Relaxed structures: RuPt

In RuPt, every Ru atom was replaced by Fe or Co. Each began in the structure of RuPt, and the atoms and the lattice relaxed within its symmetry.

RuPt (P4/nmm), relaxed in PBEsol (our DFT code):
{"group": "P4/nmm", "origin": 2, "cell": {"a": 2.699, "c": 7.777}, "sites": [["Pt", "2c", 0.25, 0.25, 0.3657], ["Ru", "2c", 0.25, 0.25, 0.8877]]}

RuPt (P4/nmm), relaxed in LDA (VASP):
{"group": "P4/nmm", "origin": 2, "cell": {"a": 2.687, "c": 7.742}, "sites": [["Pt", "2c", 0.25, 0.25, 0.3656], ["Ru", "2c", 0.25, 0.25, 0.8876]]}

RuPt (P4/nmm), relaxed in MS-PBEl (VASP):
{"group": "P4/nmm", "origin": 2, "cell": {"a": 2.698, "c": 7.78}, "sites": [["Pt", "2c", 0.25, 0.25, 0.3665], ["Ru", "2c", 0.25, 0.25, 0.8863]]}

FePt (P4/nmm), spin-polarized, relaxed in PBEsol (our DFT code):
{"group": "P4/nmm", "origin": 2, "cell": {"a": 2.689, "c": 7.422}, "sites": [["Fe", "2c", 0.25, 0.25, 0.8851], ["Pt", "2c", 0.25, 0.25, 0.3567]]}

FePt (P4/nmm), spin-polarized, relaxed in LDA (VASP):
{"group": "P4/nmm", "origin": 2, "cell": {"a": 2.665, "c": 7.347}, "sites": [["Fe", "2c", 0.25, 0.25, 0.8862], ["Pt", "2c", 0.25, 0.25, 0.3551]]}

FePt (P4/nmm), spin-polarized, relaxed in MS-PBEl (VASP) (doubtful: it relaxed to a cell whose proportions differ from the given one's by over 8%):
{"group": "P4/nmm", "origin": 2, "cell": {"a": 2.827, "c": 6.806}, "sites": [["Fe", "2c", 0.25, 0.25, 0.8881], ["Pt", "2c", 0.25, 0.25, 0.3505]]}

FePt (P4/nmm), spin-polarized, relaxed in r2SCAN (our DFT code) (doubtful: it relaxed to a cell whose proportions differ from the given one's by over 8%):
{"group": "P4/nmm", "origin": 2, "cell": {"a": 2.848, "c": 6.856}, "sites": [["Fe", "2c", 0.25, 0.25, 0.8872], ["Pt", "2c", 0.25, 0.25, 0.3479]]}

FePt (P4/nmm), spin-polarized, relaxed in HSE06 (our DFT code) (doubtful: it relaxed to a cell whose proportions differ from the given one's by over 8%):
{"group": "P4/nmm", "origin": 2, "cell": {"a": 2.846, "c": 6.956}, "sites": [["Fe", "2c", 0.25, 0.25, 0.8825], ["Pt", "2c", 0.25, 0.25, 0.3499]]}

CoPt (P4/nmm), spin-polarized, relaxed in LDA (VASP):
{"group": "P4/nmm", "origin": 2, "cell": {"a": 2.65, "c": 7.178}, "sites": [["Co", "2c", 0.25, 0.25, 0.8956], ["Pt", "2c", 0.25, 0.25, 0.3539]]}

CoPt (P4/nmm), spin-polarized, relaxed in MS-PBEl (VASP):
{"group": "P4/nmm", "origin": 2, "cell": {"a": 2.677, "c": 7.221}, "sites": [["Co", "2c", 0.25, 0.25, 0.8938], ["Pt", "2c", 0.25, 0.25, 0.3556]]}

CoPt (P4/nmm), spin-polarized, relaxed in r2SCAN (our DFT code):
{"group": "P4/nmm", "origin": 2, "cell": {"a": 2.687, "c": 7.307}, "sites": [["Co", "2c", 0.25, 0.25, 0.8936], ["Pt", "2c", 0.25, 0.25, 0.3542]]}

CoPt (P4/nmm), held on the lattice of RuPt, spin-polarized, relaxed in PBEsol (our DFT code):
{"group": "P4/nmm", "origin": 2, "cell": {"a": 2.7, "c": 7.777}, "sites": [["Co", "2c", 0.25, 0.25, 0.8911], ["Pt", "2c", 0.25, 0.25, 0.3554]]}

CoPt (P4/nmm), held on the lattice of RuPt, spin-polarized, relaxed in LDA (VASP):
{"group": "P4/nmm", "origin": 2, "cell": {"a": 2.687, "c": 7.743}, "sites": [["Co", "2c", 0.25, 0.25, 0.8929], ["Pt", "2c", 0.25, 0.25, 0.3542]]}

CoPt (P4/nmm), held on the lattice of RuPt, spin-polarized, relaxed in MS-PBEl (VASP):
{"group": "P4/nmm", "origin": 2, "cell": {"a": 2.698, "c": 7.779}, "sites": [["Co", "2c", 0.25, 0.25, 0.8827], ["Pt", "2c", 0.25, 0.25, 0.3595]]}

CoPt (P4/nmm), held on the lattice of RuPt, spin-polarized, relaxed in r2SCAN (our DFT code):
{"group": "P4/nmm", "origin": 2, "cell": {"a": 2.712, "c": 7.829}, "sites": [["Co", "2c", 0.25, 0.25, 0.8877], ["Pt", "2c", 0.25, 0.25, 0.3548]]}
